Crystal record: LuAlH6 (Fm-3m)

This crystal was derived from LuAlF6 (R-3) by replacing F by H.

HSE06: hybrid DFT (VASP), gave the structure
r2SCAN: meta-GGA DFT (VASP), relaxed for itself
SevenNet-0: machine-learned potential, relaxed for itself
r2SCAN+D4: meta-GGA DFT (VASP), at the HSE06 geometry

Computing times, on virtual CPUs of a shared AMD EPYC server
Method | k-points | One run
HSE06 (VASP) | 3×3×3 | 4.7 min on 1 CPU
r2SCAN (VASP) | 6×6×6 | 2 min on 1 CPU
r2SCAN+D4 (VASP) | 6×6×6 | 3.4 min on 1 CPU
mTASK (VASP) | 6×6×6 | 3.1 min on 1 CPU
DD-r2SCANH (VASP) | 3×3×3 | 3.6 min on 1 CPU
SevenNet-0 | n/a | under 1 s on 1 CPU
One run is the wall time to compute the 8-atom cell from scratch, at fixed geometry with those k-points, plus any analysis of its bands, orbitals and charges, which differs between methods. One run of DD-r2SCANH (VASP) leaves out the run for its permittivity. Semilocal runs correct the energies, forces and stresses of HSE06 (VASP) for a coarse k-mesh, and a single run's time leaves them out.

A machine-learned potential finds that this structure, once disturbed, distorts and gains at least 107 meV per atom. The HSE06 k-mesh is coarse, which can put its gap about 0.05 eV off.

Property | Method and value
Band gap (eV) | HSE06 gives 3.92, r2SCAN gives 3.07, r2SCAN+D4 gives 3.10
Formation energy (eV/atom) | HSE06 gives −0.159, r2SCAN gives −0.173, SevenNet-0 gives −0.155
Volume per atom (Å³) | HSE06 gives 13.30, r2SCAN gives 13.08, SevenNet-0 gives 13.42
Bulk modulus (GPa) | SevenNet-0 gives 52
Harmonic-mean electron mass (m_e) | r2SCAN gives 0.687
Shear modulus (GPa) | SevenNet-0 gives 23

In HSE06 the gap is indirect. mTASK in the program VASP disagrees on the band gap, giving 6.46 eV. The hybrid DD-r2SCANH in the program VASP disagrees on the band gap, giving 4.93 eV.

At 0 K, PBEsol in the program GPAW finds it unstable, with imaginary vibration at the zone centre (down to 270i cm⁻¹).

data_LuAlH6
_symmetry_space_group_name_H-M 'Fm-3m'
_symmetry_Int_Tables_number 225
_cell_length_a 7.522
_cell_length_b 7.522
_cell_length_c 7.522
_cell_angle_alpha 90
_cell_angle_beta 90
_cell_angle_gamma 90
loop_
_atom_site_label
_atom_site_fract_x
_atom_site_fract_y
_atom_site_fract_z
H1 0 0 0.2725
Al1 0 0 0.5
Lu1 0 0 0

Lu has 6 H at 2.05 Å; Al has 6 H at 1.71 Å.